Ta2Hf2Ru (I4/mmm)

This crystal was modelled from Ta2Nb2Ru (I4/mmm) by replacing Nb by Hf.

Our DFT code relaxed the cell in PBEsol, with our DFT code's soft PAW datasets, plane waves to 420 eV, Gaussian smearing of 0.1 eV. A copy was also relaxed with the machine-learned potential MACE-MPA-0.

Computing times, on virtual CPUs of a shared AMD EPYC server
Method | k-points | One run
PBEsol (our DFT code) | 11×11×11 | 48 s on 1 CPU
r2SCAN-L (VASP) | 11×11×11 | not given
r2SCAN (our DFT code) | 11×11×11 | 40 s on 1 CPU
HSE06 (our DFT code) | 9×9×9 | 39 s on 8 CPUs
MACE-MPA-0 | n/a | under 1 s on 1 CPU
PBEsol+DMFT (w2dynamics) | 12×12×12 | not given
One run is the wall time to compute the 5-atom cell from scratch, at fixed geometry with those k-points, plus any analysis of its bands, orbitals and charges, which differs between methods. DMFT's k-points and times are for primitive cells, which can have fewer atoms, and one run covers its bands and all the iterations of its loop.

The plasma energy is the unscreened one, from the bands' slopes on the Fermi surface, which was sampled on a fine grid of its own, and not on the k-mesh. It is not the plasmon's energy, which is shifted by transitions between bands. Among metals that have been measured, Drude fits to optical data mostly come within 10% of such values for simple and noble metals. They are up to about 40% lower for transition metals and their compounds, and lower still for strongly correlated ones. The mean over directions is a root mean square, and can be far from the value in any one direction: here the values in the basal plane and along c differ by a factor of up to 1.9. Spin-orbit coupling can matter with Hf and Ta: in tests on metals with 5d elements, it lowered the plasma energy by 5% typically and 17% at most. The resistivity is only the part that phonons cause in a perfect, ordered crystal, by the Boltzmann equation with harmonic phonons and no thermal expansion. In tests, half of 74 compounds measured 1.1 to 2 times r2SCAN's value, or 1.2 to 2.1 times PBEsol's, in part from their defects. A quarter measured more, carbides often several times as much, and a few about a third less than was computed. Spin-orbit coupling is left out, and can matter with Hf or Ta: in tests with Ta, W, Re, Ir and Pt, leaving it out put the resistivity 4 to 36% low. With a mean free path under about 3 nm a real metal's resistivity begins to saturate. That is left out, and may be why PBEsol puts titanium's and vanadium's about 25% high. The mean over directions is the inverse of the mean conductivity, and is near a polycrystal's value.

Tetragonal, I4/mmm (No. 139), with a = 3.147 Å, c = 18.341 Å
Hf 4e (0, 0, 0.1912)
Ru 2a (0, 0, 0)
Ta 4e (0, 0, 0.4144)

At 0 K, PBEsol finds no imaginary vibration in a supercell of 320 atoms.

Property | Method and value
Formation energy (eV/atom) | PBEsol gives −0.109, MACE-MPA-0 gives −0.151
Volume per atom (Å³) | PBEsol gives 18.17, MACE-MPA-0 gives 18.79
Resistivity from phonons at 300 K (mean over directions), in μΩ cm | PBEsol gives 49.4
Drude plasma energy (mean over directions), in eV | PBEsol gives 4.95

It has no band gap in PBEsol, and the states at the Fermi level are mainly Hf d and Ta d. It has none in HSE06 either. Dynamical mean-field theory (PBEsol+DMFT in w2dynamics; U = 4.7 eV and J = 0.62 eV on Ru d) describes the paramagnet at 600 K. Such results depend on U and J. The paramagnet is a Fermi liquid. It has a mass enhancement of 1.0 and no large unscreened d moment.